Triclinic Pt5PdTe4S8 from first principles

Pt5PdTe4S8 was derived from Pt5PdSe12 (C2/m) by replacing Se by S, then replacing 33.3% of the S by Te in an ordered pattern.

We optimised the atoms and lattice with plane-wave r2SCAN+D3(BJ) in VASP. We then ran the hybrid HSE06+D3(BJ) (VASP) on the result. For comparison we relaxed it with rev-vdW-DF2 (VASP).

Computing times, on virtual CPUs of a shared Intel Xeon server
Method | k-points | One run
r2SCAN+D3(BJ) (VASP) | 6×6×3 | 4.3 min on 16 CPUs
rev-vdW-DF2 (VASP) | 6×6×3 | 2.4 min on 16 CPUs
HSE06+D3(BJ) (VASP) | 4×4×2 | 59 min on 16 CPUs
One run is the wall time to compute the 18-atom cell from scratch, at fixed geometry with those k-points, plus any analysis of its bands, orbitals and charges, which differs between methods.

Spin-orbit coupling is left out of the properties listed below, though the crystal holds Pt and Te. The formation energy's elemental references include the S8 molecule.

The crystal is triclinic (P1). Its primitive cell in POSCAR format:
Pt5PdTe4S8
1.0
3.19 -5.5306 -0.0063
3.1929 5.5322 0.0055
-2.1286 0.0101 10.8301
Te S Pd Pt
4 8 1 5
Direct
0.1251 0.126 0.3688
0.788 0.4578 0.3675
0.9549 0.6245 0.868
0.6237 0.9534 0.8675
0.8869 0.8766 0.6159
0.2976 0.2972 0.898
0.7123 0.7103 0.1165
0.1935 0.5279 0.6167
0.5391 0.2168 0.6164
0.4667 0.7995 0.3982
0.0271 0.3765 0.1173
0.3751 0.0242 0.117
0.0108 0.0098 0.0074
0.5037 0.5131 0.5066
0.6577 0.3326 0.0043
0.3339 0.6569 0.005
0.8263 0.161 0.5045
0.1776 0.8358 0.5046

Property | r2SCAN+D3(BJ) | HSE06+D3(BJ) | rev-vdW-DF2
Band gap (eV) | 0.10 | 0.33 | 0.00
Formation energy (eV/atom) | −0.409 | n/a | −0.375
Volume per atom (Å³) | 21.24 | n/a | 21.18

Its r2SCAN+D3(BJ) energy of mixing from Pt5PdS12 and Pt5PdTe12 in the C2/m structure is +42 meV/atom.